Relaxed structures: KLaNb2O6

In KLaNb2O6, a fraction x of the La atoms was replaced by Sc. Every composition used one cell of 20 atoms with 2 of these sites, and the atoms and the lattice relaxed.

K2LaScNb4O12 (I4/mmm), unstable to distortion according to a learned potential, relaxed in PBE:
{"group": "I4/mmm", "cell": {"a": 5.721, "c": 16.0}, "sites": [["K", "4e", 0, 0, 0.2518], ["La", "2a", 0, 0, 0], ["Nb", "8g", 0, 0.5, 0.1245], ["O", "4c", 0, 0.5, 0], ["O", "4d", 0, 0.5, 0.25], ["O", "16m", 0.2483, 0.2483, 0.3858], ["Sc", "2b", 0, 0, 0.5]]}

KScNb2O6 (P4/mmm), relaxed in r2SCAN:
{"group": "P4/mmm", "cell": {"a": 3.995, "c": 7.883}, "sites": [["K", "1c", 0.5, 0.5, 0], ["Nb", "2g", 0, 0, 0.2539], ["O", "1a", 0, 0, 0], ["O", "1b", 0, 0, 0.5], ["O", "4i", 0, 0.5, 0.277], ["Sc", "1d", 0.5, 0.5, 0.5]]}
